Relaxed structures: Cu3SbSe4

One point defect at a time was put into Cu3SbSe4: Cu vacancy (site 2 of 2); Se vacancy (site 2 of 3); Sb vacancy. The perfect cell has 32 atoms. Its lattice was held, and the atoms relaxed.

A neutral Cu vacancy (site 2 of 2) in Cu3SbSe4 (Pmn21), 32-atom cell, relaxed in r2SCAN:
31
Lattice="0 6.886 6.5915 0 -6.886 6.5915 7.9727 0 6.5915" pbc="T T T"
Se 0.005 -1.276 2.384
Sb 0.005 1.147 3.307
Se 1.944 -2.405 5.717
Se 3.982 1.302 5.7
Se 0.095 -5.665 5.86
Se 0 1.167 5.914
Cu 0.06 -1.162 6.565
Sb 3.969 -1.139 6.562
Cu 1.985 2.297 6.625
Se 2.026 -4.553 8.948
Se 0.025 -1.291 8.987
Se 2.073 2.361 9.026
Se 5.86 2.361 8.982
Se 3.964 -1.159 9.177
Se 3.995 5.739 9.169
Cu 3.916 -5.714 9.882
Cu 2.006 -2.359 9.908
Cu 5.968 -2.268 9.883
Cu 3.993 1.137 9.932
Cu 2.013 4.624 9.92
Cu 5.986 4.606 9.877
Se 6.121 -2.388 12.289
Se 1.904 -2.347 12.316
Se 3.916 1.285 12.318
Se 6.1 4.515 12.29
Sb 4.029 -1.098 13.15
Cu 6.034 -4.667 13.167
Cu 5.94 2.247 13.158
Cu 7.949 5.816 13.153
Se 5.838 2.37 15.578
Sb 7.929 1.127 16.507

A neutral Cu vacancy (site 2 of 2) in Cu3SbSe4 (Pmn21), 32-atom cell, relaxed in PBEsol:
31
Lattice="0 6.8158 6.5511 0 -6.8158 6.5511 7.9133 0 6.5511" pbc="T T T"
Se 0.005 -1.302 2.357
Se 3.954 1.327 5.646
Se 1.931 -2.436 5.685
Se 0.144 -5.572 5.867
Se 0.001 1.143 5.919
Cu 0.079 -1.169 6.518
Sb 3.958 -1.125 6.525
Cu 1.973 2.277 6.581
Se 2.01 -4.511 8.853
Se 0.036 -1.32 8.916
Se 5.773 2.352 8.914
Se 2.069 2.342 8.96
Se 3.955 5.681 9.146
Se 3.926 -1.14 9.164
Cu 3.877 -5.651 9.811
Cu 1.992 -2.354 9.849
Cu 5.918 -2.241 9.825
Sb 7.895 1.127 9.844
Cu 5.943 4.572 9.812
Cu 3.954 1.135 9.89
Cu 1.989 4.568 9.869
Se 6.115 -2.387 12.201
Se 1.872 -2.324 12.233
Se 6.105 4.464 12.199
Se 3.84 1.342 12.253
Cu 6 -4.64 13.085
Sb 4.015 -1.072 13.064
Cu 5.888 2.219 13.062
Cu 7.901 5.783 13.073
Se 5.755 2.363 15.46
Sb 7.853 1.111 16.406

A neutral Se vacancy (site 2 of 3) in Cu3SbSe4 (Pmn21), 32-atom cell, relaxed in r2SCAN:
31
Lattice="0 6.886 6.5915 0 -6.886 6.5915 7.9727 0 6.5915" pbc="T T T"
Se 0 -1.318 2.478
Sb 0 1.164 3.196
Se 3.964 1.226 5.619
Se 1.847 -2.374 5.672
Se 0 1.147 5.793
Cu 1.974 2.273 6.53
Sb 3.972 -1.173 6.606
Cu 0 -1.109 6.583
Cu 2.468 -4.368 6.74
Cu 0 5.208 6.773
Se 1.992 2.308 8.946
Se 0 -1.132 8.974
Se 2.145 -4.454 9.052
Se 5.828 2.432 9.052
Se 4.016 -1.151 9.203
Se 3.957 5.735 9.203
Cu 4.056 -5.719 9.796
Cu 1.969 -2.181 9.831
Cu 3.917 1.167 9.796
Cu 6.004 4.705 9.831
Cu 5.956 -2.369 9.865
Cu 2.017 4.517 9.865
Sb 0 1.163 10.195
Se 1.893 -2.369 12.227
Se 4.009 1.226 12.21
Se 6.08 4.517 12.227
Se 6.125 -2.374 12.264
Cu 5.999 2.273 13.122
Sb 4.001 -1.173 13.198
Cu 5.504 -4.368 13.332
Se 5.981 2.308 15.538

A neutral Se vacancy (site 2 of 3) in Cu3SbSe4 (Pmn21), 32-atom cell, relaxed in PBEsol:
31
Lattice="0 6.8158 6.5511 0 -6.8158 6.5511 7.9133 0 6.5511" pbc="T T T"
Se 0 -1.317 2.451
Sb 0 1.173 3.198
Se 1.745 -2.406 5.609
Se 3.915 1.221 5.583
Se 0 1.13 5.817
Cu 1.964 2.261 6.485
Sb 3.911 -1.209 6.557
Cu 0 -1.095 6.562
Cu 2.447 -4.332 6.691
Cu 0 5.188 6.728
Se 0 -1.147 8.917
Se 1.995 2.295 8.876
Se 2.163 -4.385 8.984
Se 5.751 2.431 8.984
Se 4 -1.12 9.187
Se 3.913 5.696 9.187
Cu 4.028 -5.645 9.754
Cu 5.921 -2.338 9.8
Cu 1.968 -2.147 9.769
Cu 3.886 1.171 9.754
Cu 1.992 4.478 9.8
Cu 5.945 4.669 9.769
Sb 0 1.162 10.141
Se 1.845 -2.35 12.133
Se 3.998 1.221 12.134
Se 6.068 4.465 12.133
Se 6.168 -2.406 12.16
Cu 5.949 2.261 13.036
Sb 4.003 -1.209 13.109
Cu 5.466 -4.332 13.242
Se 5.918 2.295 15.427

A neutral Sb vacancy in Cu3SbSe4 (Pmn21), 32-atom cell, relaxed in r2SCAN:
31
Lattice="0 6.886 6.5915 0 -6.886 6.5915 7.9727 0 6.5915" pbc="T T T"
Se 0 -1.315 2.406
Sb 0 1.156 3.247
Se 1.878 -2.387 5.693
Se 3.972 1.306 5.69
Se 0 -5.724 5.89
Se 0 1.123 5.867
Cu 1.948 -4.656 6.59
Sb 3.989 -1.143 6.589
Cu 0 5.808 6.577
Cu 0 -1.184 6.708
Cu 1.97 2.297 6.682
Se 2.185 -4.499 8.985
Se 0 -1.159 9.038
Se 2.007 2.316 9.013
Se 5.788 2.387 8.985
Se 3.981 -1.138 9.224
Se 3.992 5.748 9.224
Cu 5.953 -2.384 9.848
Cu 1.912 -2.256 9.815
Cu 2.02 4.502 9.848
Cu 6.06 4.63 9.815
Cu 4.091 -5.675 9.858
Cu 3.881 1.211 9.858
Se 1.866 -2.371 12.264
Se 6.094 -2.387 12.284
Se 4 1.306 12.282
Se 6.107 4.515 12.264
Cu 6.025 -4.656 13.182
Sb 3.983 -1.143 13.18
Cu 6.003 2.297 13.274
Se 5.966 2.316 15.605

A neutral Sb vacancy in Cu3SbSe4 (Pmn21), 32-atom cell, relaxed in PBEsol:
31
Lattice="0 6.8158 6.5511 0 -6.8158 6.5511 7.9133 0 6.5511" pbc="T T T"
Se 0 -1.341 2.38
Sb 0 1.147 3.219
Se 1.832 -2.375 5.646
Se 3.935 1.33 5.647
Se 0 -5.675 5.866
Se 0 1.104 5.855
Cu 1.945 -4.608 6.547
Sb 3.964 -1.136 6.55
Cu 0 5.726 6.544
Cu 1.952 2.274 6.633
Cu 0 -1.176 6.663
Se 2.194 -4.438 8.912
Se 5.719 2.378 8.912
Se 0 -1.114 8.985
Se 1.983 2.285 8.956
Se 3.947 -1.123 9.207
Se 3.966 5.692 9.207
Cu 4.056 -5.619 9.807
Cu 5.909 -2.35 9.795
Cu 1.896 -2.23 9.757
Cu 3.858 1.197 9.807
Cu 2.005 4.466 9.795
Cu 6.017 4.586 9.757
Se 1.817 -2.368 12.167
Se 6.081 -2.375 12.197
Se 3.978 1.33 12.198
Se 6.096 4.448 12.167
Cu 5.968 -4.608 13.098
Sb 3.95 -1.136 13.101
Cu 5.961 2.274 13.185
Se 5.93 2.285 15.507
